GdAuSTe (R-3m)

GdAuSTe was modelled from LaAuSTe (R-3m) by replacing La by Gd.

How was it computed?
We optimised the atoms and lattice with plane-wave rVV10 in our DFT code, keeping the symmetry. We then ran MS-B86bl (VASP) on the result. For comparison we relaxed it with r2SCAN+D3(BJ) (our DFT code).

Computing times, on virtual CPUs of a shared AMD EPYC server
Method | k-points | One run
rVV10 (our DFT code) | 9×9×9 | 1.9 min on 2 CPUs
r2SCAN+D3(BJ) (our DFT code) | 9×9×9 | 1.8 min on 2 CPUs
MS-B86bl (VASP) | 9×9×9 | not given
HSE06+D3(BJ) (our DFT code) | 5×5×5 | 1.8 min on 8 CPUs
HISS (our DFT code) | 5×5×5 | 60 s on 8 CPUs
One run is the wall time to compute the 8-atom cell from scratch, at fixed geometry with those k-points, plus any analysis of its bands, orbitals and charges, which differs between methods.

The formation energy's elemental references include the S8 molecule. rVV10: Without U the 4f levels lie too near the Fermi level. r2SCAN+D3(BJ): Without U the 4f levels lie too near the Fermi level. MS-B86bl: Without U the 4f levels lie too near the Fermi level. MS-B86bl is a meta-GGA “made simple”, meant for molecules on metals. The density of states is a broadened average over interpolated bands, and can be 20% or more from the value at the Fermi level itself. Bulk GdAuSTe was computed with parallel spins. At its relaxed geometry under rVV10, the lower of two antiparallel starts ends within 15 meV per magnetic atom, so the true order is left open. The geometry comes from the rVV10 functional, which tends to make lattice constants too large, by up to about 3%.

Where are the atoms?
The crystal is trigonal (R-3m). Its primitive cell in extended XYZ format, in Å:
8
Lattice="2.2948 3.9747 0 -2.2948 3.9747 0 0 -2.6498 12.2477" pbc="T T T"
S 0 0 7.126
S 0 5.3 5.122
Te 0 2.65 1.664
Te 0 2.65 10.584
Gd 0 0 4.245
Gd 0 5.3 8.002
Au 0 0 9.983
Au 0 5.3 2.265

What is known of its stability?
At 0 K, rVV10 finds no imaginary vibration at the zone centre.

What does the calculation predict?
Property | rVV10 | r2SCAN+D3(BJ) | MS-B86bl
Formation energy (eV/atom) | −1.146 | −1.280 | n/a
Spin moment per atom (μB) | 1.74 | 1.75 | 1.75
Volume per atom (Å³) | 27.93 | 26.70 | n/a
Bulk modulus (GPa) | 44 | n/a | n/a
Density of states at E_F (states/eV per atom) | 2.07 | 0.01 | 0.16

It has no band gap in rVV10, and the states at the Fermi level are mainly Gd f.